Relaxed structures: ZrO2

Films of ZrO2 with (110) faces were cut to different thicknesses. Each has the bulk's composition, and bare surfaces. The in-plane lattice was held at the bulk's, and all atoms relaxed.

The (110) surface of ZrO2 (I41/amd), 4.2 Å film, relaxed in PBEsol (Quantum ESPRESSO):
9
Lattice="6.0287 -0.0021 0 -2.6518 4.9962 0 0 0 15.8291" pbc="T T F"
O 2.893 1.705 6.453
O 0.484 3.289 6.453
Zr -1.326 2.498 6.628
O -0.44 1.367 7.915
Zr 1.688 2.497 7.915
O 3.817 3.627 7.915
Zr 0 0 9.201
O 1.669 1.055 9.376
O 1.708 3.939 9.376

The (110) surface of ZrO2 (I41/amd), 5.7 Å film, relaxed in PBEsol (Quantum ESPRESSO):
12
Lattice="6.0287 -0.0021 0 -2.6518 4.9962 0 0 0 17.2437" pbc="T T F"
O 2.967 1.71 6.324
O 0.41 3.284 6.324
Zr -1.326 2.498 6.861
Zr 1.688 2.497 7.629
O -0.243 1.423 8.057
O 3.62 3.571 8.057
O 1.931 1.074 9.186
O 1.446 3.92 9.186
Zr 0 0 9.615
Zr 3.014 -0.001 10.382
O 4.75 0.785 10.919
O -1.374 4.21 10.919

The (110) surface of ZrO2 (I41/amd), 7.1 Å film, relaxed in PBEsol (Quantum ESPRESSO):
15
Lattice="6.0287 -0.0021 0 -2.6518 4.9962 0 0 0 18.6582" pbc="T T F"
O 2.913 1.67 6.398
O 0.464 3.325 6.398
Zr -1.326 2.498 6.704
Zr 1.688 2.497 7.773
O -0.264 1.417 7.903
O 3.641 3.577 7.903
Zr 0 0 9.329
O 1.878 0.997 9.329
O 1.499 3.997 9.329
O 5.003 1.011 10.755
O -1.626 3.983 10.755
Zr 3.014 -0.001 10.885
Zr -1.326 2.498 11.954
O 3.015 1.477 12.26
O 0.362 3.517 12.26

The (110) surface of ZrO2 (I41/amd), 8.5 Å film, relaxed in PBEsol (Quantum ESPRESSO):
18
Lattice="6.0287 -0.0021 0 -2.6518 4.9962 0 0 0 20.0728" pbc="T T F"
O 2.932 1.69 6.36
O 0.445 3.304 6.36
Zr -1.326 2.498 6.782
Zr 1.688 2.497 7.695
O -0.257 1.418 7.978
O 3.634 3.576 7.978
O 1.883 0.995 9.235
O 1.493 3.999 9.235
Zr 0 0 9.481
Zr 3.014 -0.001 10.592
O 4.898 0.994 10.838
O -1.521 4 10.838
O 2.757 1.417 12.095
O 0.62 3.577 12.095
Zr -1.326 2.498 12.377
Zr 1.688 2.497 13.291
O -0.082 1.691 13.713
O 3.459 3.303 13.713
